Relaxed structures: Pb6HgZnSe8

In Pb6HgZnSe8, every Se atom was replaced by S or Te. Each began in the structure of Pb6HgZnSe8, and the atoms and the lattice relaxed within its symmetry.

Pb6HgZnS8 (P2/m), held on the lattice of Pb6HgZnSe8, relaxed in PBE (VASP):
{"group": "P2/m", "cell": {"a": 7.611, "b": 4.429, "c": 14.426, "beta": 103.97}, "sites": [["Hg", "1a", 0, 0, 0], ["Pb", "1c", 0, 0, 0.5], ["Pb", "1h", 0.5, 0.5, 0.5], ["Pb", "2m", 0.4651, 0, 0.7552], ["Pb", "2n", 0.0335, 0.5, 0.2518], ["S", "2m", 0.1473, 0, 0.8707], ["S", "2m", 0.2892, 0, 0.3745], ["S", "2n", 0.211, 0.5, 0.6256], ["S", "2n", 0.3681, 0.5, 0.1201], ["Zn", "1e", 0.5, 0.5, 0]]}
